Relaxed structures: GeBi4Te7

Shear strain was applied to GeBi4Te7 between [11-20] and [1-100]. The strain is the decrease of the right angle between them, in hundredths of a radian. Indices refer to the conventional cell of the ordered crystal (P-3m1). Only the atoms relaxed in the strained cells.

GeBi4Te7 (P-3m1), +2.25% shear strain between [11-20] and [1-100], relaxed in rev-vdW-DF2 (VASP):
{"group": "P-1", "cell": {"a": 4.347, "b": 4.39, "c": 23.985, "alpha": 90.0, "beta": 90.0, "gamma": 119.03}, "sites": [["Bi", "2i", 0.3333, 0.6704, 0.3446], ["Bi", "2i", 0.3333, 0.6637, 0.0856], ["Ge", "1b", 0, 0, 0.5], ["Te", "1a", 0, 0, 0], ["Te", "2i", 0.0001, 0.9934, 0.7285], ["Te", "2i", 0.3333, 0.6727, 0.8412], ["Te", "2i", 0.3334, 0.6656, 0.5688]]}

GeBi4Te7 (P-3m1), +4.5% shear strain between [11-20] and [1-100], relaxed in rev-vdW-DF2 (VASP):
{"group": "P-1", "cell": {"a": 4.304, "b": 4.39, "c": 23.985, "alpha": 90.0, "beta": 90.0, "gamma": 118.05}, "sites": [["Bi", "2i", 0.3331, 0.6611, 0.0856], ["Bi", "2i", 0.3339, 0.6746, 0.3447], ["Ge", "1b", 0, 0, 0.5], ["Te", "1a", 0, 0, 0], ["Te", "2i", 0.0002, 0.0137, 0.2717], ["Te", "2i", 0.3333, 0.6786, 0.8413], ["Te", "2i", 0.3334, 0.6644, 0.5688]]}

GeBi4Te7 (P-3m1), +6.75% shear strain between [11-20] and [1-100], relaxed in rev-vdW-DF2 (VASP):
{"group": "P-1", "cell": {"a": 4.262, "b": 4.392, "c": 23.985, "alpha": 90.0, "beta": 90.0, "gamma": 117.07}, "sites": [["Bi", "2i", 0.3325, 0.6576, 0.0855], ["Bi", "2i", 0.3348, 0.6796, 0.3448], ["Ge", "1b", 0, 0, 0.5], ["Te", "1a", 0, 0, 0], ["Te", "2i", 0.0004, 0.0213, 0.2718], ["Te", "2i", 0.3335, 0.6851, 0.8415], ["Te", "2i", 0.3335, 0.6631, 0.5687]]}
